MgZrRuAu (P4mm)

This crystal was modelled from MgZrRuRh (P4mm) by replacing Rh by Au.

Structure relaxed by r2SCAN in our DFT code. Relaxed separately: PBEsol (our DFT code).

Computing times, on virtual CPUs of a shared AMD EPYC server
Method | k-points | One run
r2SCAN (our DFT code) | 11×11×6 | 44 s on 1 CPU
PBEsol (our DFT code) | 11×11×6 | 20 s on 1 CPU
TM (VASP) | 11×11×6 | not given
rSCAN (VASP) | 11×11×6 | not given
HSE06 (our DFT code) | 9×9×5 | 76 s on 2 CPUs
One run is the wall time to compute the 4-atom cell from scratch, at fixed geometry with those k-points, plus any analysis of its bands, orbitals and charges, which differs between methods.

The plasma energy is the unscreened one, from the bands' slopes on the Fermi surface, which was sampled on a fine grid of its own, and not on the k-mesh. It is not the plasmon's energy, which is shifted by transitions between bands. Among metals that have been measured, Drude fits to optical data mostly come within 10% of such values for simple and noble metals. They are up to about 40% lower for transition metals and their compounds, and lower still for strongly correlated ones. The mean over directions is a root mean square. Spin-orbit coupling can matter with Au: in tests on metals with 5d elements, it lowered the plasma energy by 5% typically and 17% at most. The resistivity is only the part that phonons cause in a perfect, ordered crystal, by the Boltzmann equation with harmonic phonons and no thermal expansion. In tests, half of 74 compounds measured 1.1 to 2 times r2SCAN's value, or 1.2 to 2.1 times PBEsol's, in part from their defects. A quarter measured more, carbides often several times as much, and a few about a third less than was computed. Spin-orbit coupling is left out, and can matter with Au: in tests with Ta, W, Re, Ir and Pt, leaving it out put the resistivity 4 to 36% low. The mean over directions is the inverse of the mean conductivity, and is near a polycrystal's value.

The crystal is tetragonal (P4mm). Its primitive cell in extended XYZ format, in Å:
4
Lattice="3.2733 0 0 0 3.2733 0 0 0 6.559" pbc="T T T"
Mg 0 0 0.038
Zr 0 0 3.093
Ru 1.637 1.637 1.683
Au 1.637 1.637 4.997

Property | r2SCAN | PBEsol
Formation energy (eV/atom) | −0.516 | −0.464
Volume per atom (Å³) | 17.57 | 17.24
Resistivity from phonons at 300 K (mean over directions), in μΩ cm | n/a | 25.4
Drude plasma energy (mean over directions), in eV | 4.84 | 4.75

It has no band gap in r2SCAN. It has none in HSE06 either.

At 0 K, r2SCAN finds an imaginary vibration in a supercell of 400 atoms, which may only come from too few k-points, though PBEsol finds no imaginary vibration in a supercell of 128 atoms.